Relaxed structures: HfZrO4

In HfZrO4, every Zr atom was replaced by Ti, Ge or Sn. Each began in the structure of HfZrO4, and the atoms and the lattice relaxed within its symmetry.

HfGeO4 (P-4m2), held on the lattice of HfZrO4, relaxed in PBEsol (VASP):
{"group": "P-4m2", "cell": {"a": 3.569, "c": 5.154}, "sites": [["Ge", "1c", 0.5, 0.5, 0.5], ["Hf", "1a", 0, 0, 0], ["O", "2g", 0, 0.5, 0.1789], ["O", "2g", 0, 0.5, 0.6669]]}
